Monoclinic Ti4Se7S from first principles

This crystal was built from ZrS2 (P63mc) by replacing 87.5% of the S by Se in an ordered pattern, then replacing Zr by Ti.

The geometry is from r2SCAN+rVV10 (our DFT code, 500 eV cutoff) under symmetry constraints. Single-point runs followed with LDA (VASP). Values from rVV10 (our DFT code) follow a separate relaxation.

Computing times, on virtual CPUs of a shared AMD EPYC server
Method | k-points | One run
r2SCAN+rVV10 (our DFT code) | 8×5×8 | 2.7 min on 2 CPUs
rVV10 (our DFT code) | 8×5×8 | 2.1 min on 2 CPUs
LDA (VASP) | 8×5×8 | not given
r2SCAN (our DFT code) | 8×5×8 | 2.1 min on 2 CPUs
HSE06 (our DFT code) | 4×3×4 | 2.8 min on 2 CPUs
One run is the wall time to compute the 12-atom cell from scratch, at fixed geometry with those k-points, plus any analysis of its bands, orbitals and charges, which differs between methods.

The formation energy's elemental references include the S8 molecule. The density of states is a broadened average over interpolated bands, and can be 20% or more from the value at the Fermi level itself.

The crystal is monoclinic, Cm (No. 8), with a = 25.474 Å, b = 3.520 Å, c = 6.092 Å, β = 103.8°. Its sites are Se 2a (0.0636, 0, 0.064), 2a (0.3114, 0, 0.312), 2a (0.8115, 0, 0.811), 2a (0.1873, 0, 0.522), 2a (0.6876, 0, 0.021), 2a (0.9391, 0, 0.607), 2a (0.4398, 0, 0.105); S 2a (0.5563, 0, 0.555); Ti 2a (0.0025, 0, 0.339), 2a (0.5019, 0, 0.831), 2a (0.7491, 0, 0.416), 2a (0.2495, 0, 0.917).

Property | r2SCAN+rVV10 | rVV10 | LDA
Formation energy (eV/atom) | −1.340 | −1.120 | n/a
Volume per atom (Å³) | 22.11 | 22.55 | n/a
Density of states within 0.4 eV of E_F (states/eV per atom) | 0.30 | 0.39 | 0.38

It has no band gap in r2SCAN+rVV10, and the states at the Fermi level are mainly Ti d and Se p. The tight-binding model GFN1-xTB has no result, as it relaxes the crystal to another structure.